Relaxed structures: PtNiGe2

In PtNiGe2, every Pt atom was replaced by Pd or Ir. Each began in the structure of PtNiGe2, and the atoms and the lattice relaxed within its symmetry.

PtNiGe2 (P21/m), relaxed in vdW-DF-cx (SIESTA):
{"group": "P2_1/m", "cell": {"a": 5.512, "b": 3.62, "c": 6.057, "beta": 90.04}, "sites": [["Ge", "2e", 0.1696, 0.25, 0.4078], ["Ge", "2e", 0.2935, 0.75, 0.916], ["Ni", "2e", 0.0067, 0.25, 0.8091], ["Pt", "2e", 0.4983, 0.75, 0.3052]]}

PdNiGe2 (P21/m), relaxed in vdW-DF-cx (SIESTA):
{"group": "P2_1/m", "cell": {"a": 5.607, "b": 3.527, "c": 6.041, "beta": 90.22}, "sites": [["Ge", "2e", 0.1692, 0.25, 0.4117], ["Ge", "2e", 0.2934, 0.75, 0.9188], ["Ni", "2e", 0.0076, 0.25, 0.8116], ["Pd", "2e", 0.4959, 0.75, 0.3088]]}

IrNiGe2 (P21/m), relaxed in vdW-DF-cx (SIESTA):
{"group": "P2_1/m", "cell": {"a": 5.329, "b": 3.625, "c": 6.138, "beta": 90.18}, "sites": [["Ge", "2e", 0.1836, 0.75, 0.5932], ["Ge", "2e", 0.3029, 0.25, 0.0798], ["Ir", "2e", 0.498, 0.25, 0.6986], ["Ni", "2e", 0.008, 0.75, 0.2054]]}
